Computed properties of Y2Mn2Ga2C (C2/m)

The starting structure is a calculated one from the Alexandria database (agm004554884).

How was it computed?
We optimised the atoms and lattice with plane-wave r2SCAN in our DFT code, keeping the symmetry. We then ran the hybrid HSE06 (our DFT code) on the result. For comparison we relaxed it with PBEsol (our DFT code).

Computing times, on virtual CPUs of a shared AMD EPYC server
Method | k-points | One run
r2SCAN (our DFT code) | 11×11×6 | 3.3 min on 2 CPUs
r2SCAN (GPAW) | 11×11×6 | not given
PBEsol (our DFT code) | 11×11×6 | 2.5 min on 1 CPU
r2SCAN (our DFT code, second run) | 11×11×6 | 2.1 min on 2 CPUs
HSE06 (our DFT code) | 9×9×5 | 2.5 min on 12 CPUs
PBEsol+DMFT (w2dynamics) | 10×10×10 | not given
One run is the wall time to compute the 7-atom cell from scratch, at fixed geometry with those k-points, plus any analysis of its bands, orbitals and charges, which differs between methods. DMFT's k-points and times are for primitive cells, which can have fewer atoms, and one run covers its bands and all the iterations of its loop.

r2SCAN tends to overstate a metal's moments. The formation energy's elemental references include diamond-cubic C and antiferromagnetic fcc Mn. HSE06 tends to make a metal's bands too wide and its moments too large, so a GGA is often nearer to measurement. The density of states is a broadened average over interpolated bands, and can be 20% or more from the value at the Fermi level itself. The spins were started parallel, and another order may lie lower. A review of the runs doubts the spin moment per atom and formation energy from BEEF-vdW (VASP), optB88-vdW (SIESTA) and PBEsol+DMFT (w2dynamics), as the result may owe much to the strain of another method's geometry.

Where are the atoms?
data_Y2Mn2Ga2C
_symmetry_space_group_name_H-M 'C2/m'
_symmetry_Int_Tables_number 12
_cell_length_a 11.271
_cell_length_b 3.836
_cell_length_c 7.197
_cell_angle_alpha 90
_cell_angle_beta 126.31
_cell_angle_gamma 90
loop_
_atom_site_label
_atom_site_fract_x
_atom_site_fract_y
_atom_site_fract_z
C1 0 0 0
Mn1 0.1976 0 0.0815
Ga1 0.14 0 0.6718
Y1 0.5633 0 0.2817

What is known of its stability?
At 0 K, the machine-learned potential PET-OMat-S finds no imaginary vibration in a supercell of 56 atoms.

What does the calculation predict?
Method | Formation energy (eV/atom) | Spin moment per atom (μB) | Volume per atom (Å³) | Density of states at E_F (states/eV per atom)
r2SCAN | −0.517 | 0.91 | 17.91 | 0.55
HSE06 | n/a | 1.03 | n/a | 0.37
PBEsol | −0.480 | 0.14 | 15.85 | 0.60

It has no band gap in r2SCAN, and the states at the Fermi level are mainly Mn d and Y d. It has none in HSE06 either. Local-orbital optB88-vdW in the program SIESTA disagrees on the density of states at E_F, giving 0.83 states/eV per atom. BEEF-vdW in the program VASP disagrees on the density of states at E_F, giving 0.82 states/eV per atom. Dynamical mean-field theory (PBEsol+DMFT in w2dynamics; U = 6 eV and J = 0.76 eV on Mn d) describes the paramagnet at 600 K. Such results depend on U and J. The paramagnet is a bad metal, in which d electrons of Mn scatter too strongly to form quasiparticles, so it has no mass enhancement. It has unscreened d moments of up to 2.3 μB.